Relaxed structures: ZrTi5C6

The amount of V in ZrTi5C6 was varied, by putting it in place of one Ti atom (site 1 of 3) in cells of 48 and 12 atoms. In each cell the atoms and the lattice relaxed.

ZrTi5C6 (P-3m1), relaxed in r2SCAN+SOC:
{"group": "P-3m1", "cell": {"a": 3.112, "c": 15.208}, "sites": [["C", "2c", 0, 0, 0.2556], ["C", "2d", "1/3", "2/3", 0.4185], ["C", "2d", "1/3", "2/3", 0.9071], ["Ti", "1b", 0, 0, 0.5], ["Ti", "2d", "1/3", "2/3", 0.1741], ["Ti", "2d", "1/3", "2/3", 0.663], ["Zr", "1a", 0, 0, 0]]}

V substituting for Ti (site 1 of 3) in ZrTi5C6 (P-3m1), 5% V, relaxed in r2SCAN:
{"group": "P3m1", "cell": {"a": 6.213, "c": 15.177}, "sites": [["C", "1a", 0, 0, 0.0922], ["C", "1a", 0, 0, 0.5823], ["C", "1b", "1/3", "2/3", 0.4189], ["C", "1b", "1/3", "2/3", 0.9065], ["C", "1c", "2/3", "1/3", 0.2554], ["C", "1c", "2/3", "1/3", 0.7449], ["C", "3d", 0.0005, 0.5002, 0.5824], ["C", "3d", 0.164, 0.3281, 0.746], ["C", "3d", 0.1667, 0.3333, 0.2554], ["C", "3d", 0.3286, 0.1643, 0.9053], ["C", "3d", 0.3333, 0.1667, 0.4189], ["C", "3d", 0.5002, 0.0004, 0.0921], ["Ti", "1a", 0, 0, 0.3371], ["Ti", "1b", "1/3", "2/3", 0.174], ["Ti", "1b", "1/3", "2/3", 0.6635], ["Ti", "1c", "2/3", "1/3", 0.5003], ["Ti", "3d", 0.0001, 0.5001, 0.8256], ["Ti", "3d", 0.1668, 0.3335, 0.5001], ["Ti", "3d", 0.3325, 0.1662, 0.6633], ["Ti", "3d", 0.3336, 0.1668, 0.174], ["Ti", "3d", 0.5, 0, 0.3371], ["V", "1a", 0, 0, 0.8257], ["Zr", "1c", "2/3", "1/3", 0.9988], ["Zr", "3d", 0.1665, 0.3331, 0.9999]]}

V substituting for Ti (site 1 of 3) in ZrTi5C6 (P-3m1), 5% V, relaxed in PBEsol:
{"group": "P3m1", "cell": {"a": 6.163, "c": 15.051}, "sites": [["C", "1a", 0, 0, 0.0927], ["C", "1a", 0, 0, 0.5823], ["C", "1b", "1/3", "2/3", 0.4189], ["C", "1b", "1/3", "2/3", 0.9061], ["C", "1c", "2/3", "1/3", 0.2555], ["C", "1c", "2/3", "1/3", 0.7448], ["C", "3d", 0.0004, 0.5002, 0.5822], ["C", "3d", 0.1641, 0.3283, 0.7458], ["C", "3d", 0.1667, 0.3333, 0.2556], ["C", "3d", 0.3284, 0.1642, 0.905], ["C", "3d", 0.3333, 0.1667, 0.4189], ["C", "3d", 0.5002, 0.0004, 0.0926], ["Ti", "1a", 0, 0, 0.3372], ["Ti", "1b", "1/3", "2/3", 0.1741], ["Ti", "1b", "1/3", "2/3", 0.6637], ["Ti", "1c", "2/3", "1/3", 0.5004], ["Ti", "3d", 0.0001, 0.5001, 0.8254], ["Ti", "3d", 0.1668, 0.3336, 0.5002], ["Ti", "3d", 0.3325, 0.1662, 0.6632], ["Ti", "3d", 0.3336, 0.1668, 0.1742], ["Ti", "3d", 0.5, 0, 0.3372], ["V", "1a", 0, 0, 0.8255], ["Zr", "1c", "2/3", "1/3", 0.9985], ["Zr", "3d", 0.1665, 0.3331, 0.9998]]}

V substituting for Ti (site 1 of 3) in ZrTi5C6 (P-3m1), 5% V, relaxed in r2SCAN+SOC:
{"group": "P3m1", "cell": {"a": 6.212, "c": 15.177}, "sites": [["C", "1a", 0, 0, 0.0922], ["C", "1a", 0, 0, 0.5823], ["C", "1b", "1/3", "2/3", 0.4189], ["C", "1b", "1/3", "2/3", 0.9065], ["C", "1c", "2/3", "1/3", 0.2554], ["C", "1c", "2/3", "1/3", 0.7449], ["C", "3d", 0.0005, 0.5002, 0.5824], ["C", "3d", 0.164, 0.3281, 0.746], ["C", "3d", 0.1667, 0.3333, 0.2554], ["C", "3d", 0.3286, 0.1643, 0.9053], ["C", "3d", 0.3333, 0.1667, 0.4189], ["C", "3d", 0.5002, 0.0004, 0.0921], ["Ti", "1a", 0, 0, 0.3371], ["Ti", "1b", "1/3", "2/3", 0.174], ["Ti", "1b", "1/3", "2/3", 0.6635], ["Ti", "1c", "2/3", "1/3", 0.5003], ["Ti", "3d", 0.0001, 0.5001, 0.8256], ["Ti", "3d", 0.1668, 0.3335, 0.5001], ["Ti", "3d", 0.3325, 0.1662, 0.6633], ["Ti", "3d", 0.3336, 0.1668, 0.174], ["Ti", "3d", 0.5, 0, 0.3371], ["V", "1a", 0, 0, 0.8257], ["Zr", "1c", "2/3", "1/3", 0.9988], ["Zr", "3d", 0.1665, 0.3331, 0.9999]]}

V substituting for Ti (site 1 of 3) in ZrTi5C6 (P-3m1), 5% V, relaxed in HSE06:
{"group": "P3m1", "cell": {"a": 6.179, "c": 15.1}, "sites": [["C", "1a", 0, 0, 0.0924], ["C", "1a", 0, 0, 0.5823], ["C", "1b", "1/3", "2/3", 0.4189], ["C", "1b", "1/3", "2/3", 0.9063], ["C", "1c", "2/3", "1/3", 0.2554], ["C", "1c", "2/3", "1/3", 0.7449], ["C", "3d", 0.0007, 0.5003, 0.5825], ["C", "3d", 0.1638, 0.3276, 0.7461], ["C", "3d", 0.1667, 0.3334, 0.2555], ["C", "3d", 0.3279, 0.1639, 0.905], ["C", "3d", 0.3334, 0.1667, 0.419], ["C", "3d", 0.5003, 0.0005, 0.0922], ["Ti", "1a", 0, 0, 0.3369], ["Ti", "1b", "1/3", "2/3", 0.1739], ["Ti", "1b", "1/3", "2/3", 0.6634], ["Ti", "1c", "2/3", "1/3", 0.5003], ["Ti", "3d", 0, 0.5, 0.337], ["Ti", "3d", 0.0002, 0.5001, 0.8257], ["Ti", "3d", 0.1667, 0.3335, 0.5], ["Ti", "3d", 0.3325, 0.1662, 0.6633], ["Ti", "3d", 0.3336, 0.1668, 0.1739], ["V", "1a", 0, 0, 0.8259], ["Zr", "1c", "2/3", "1/3", 0.9988], ["Zr", "3d", 0.1665, 0.3331, 0]]}

V substituting for Ti (site 1 of 3) in ZrTi5C6 (P-3m1), 20% V, relaxed in r2SCAN:
12
Lattice="3.0888 0 0 -1.5444 2.675 0 0 0 15.0972" pbc="T T T"
C 1.544 0.892 1.361
Ti 0 1.783 2.609
C 0 0 3.846
Ti 1.544 0.892 5.092
C 0 1.783 6.335
Ti 0 0 7.575
C 1.544 0.892 8.822
Ti 0 1.783 10.059
C 0 0 11.306
V 1.544 0.892 12.459
C 0 1.783 13.616
Zr 0 0 15.052

V substituting for Ti (site 1 of 3) in ZrTi5C6 (P-3m1), 20% V, relaxed in PBEsol:
12
Lattice="3.0645 0 0 -1.5322 2.6539 0 0 0 14.9748" pbc="T T T"
C 1.532 0.885 1.356
Ti 0 1.769 2.591
C 0 0 3.818
Ti 1.532 0.885 5.053
C 0 1.769 6.284
Ti 0 0 7.514
C 1.532 0.885 8.75
Ti 0 1.769 9.976
C 0 0 11.213
V 1.532 0.885 12.354
C 0 1.769 13.5
Zr 0 0 14.929

V substituting for Ti (site 1 of 3) in ZrTi5C6 (P-3m1), 20% V, relaxed in r2SCAN+SOC:
12
Lattice="3.0887 0 0 -1.5443 2.6749 0 0 0 15.0977" pbc="T T T"
C 1.544 0.892 1.361
Ti 0 1.783 2.609
C 0 0 3.846
Ti 1.544 0.892 5.092
C 0 1.783 6.335
Ti 0 0 7.576
C 1.544 0.892 8.823
Ti 0 1.783 10.059
C 0 0 11.307
V 1.544 0.892 12.46
C 0 1.783 13.616
Zr 0 0 15.052

V substituting for Ti (site 1 of 3) in ZrTi5C6 (P-3m1), 20% V, relaxed in HSE06:
12
Lattice="3.0703 0 0 -1.5352 2.659 0 0 0 15.0127" pbc="T T T"
C 1.535 0.886 1.354
Ti 0 1.773 2.591
C 0 0 3.825
Ti 1.535 0.886 5.061
C 0 1.773 6.302
Ti 0 0 7.533
C 1.535 0.886 8.777
Ti 0 1.773 10.004
C 0 0 11.248
V 1.535 0.886 12.391
C 0 1.773 13.531
Zr 0 0 14.965
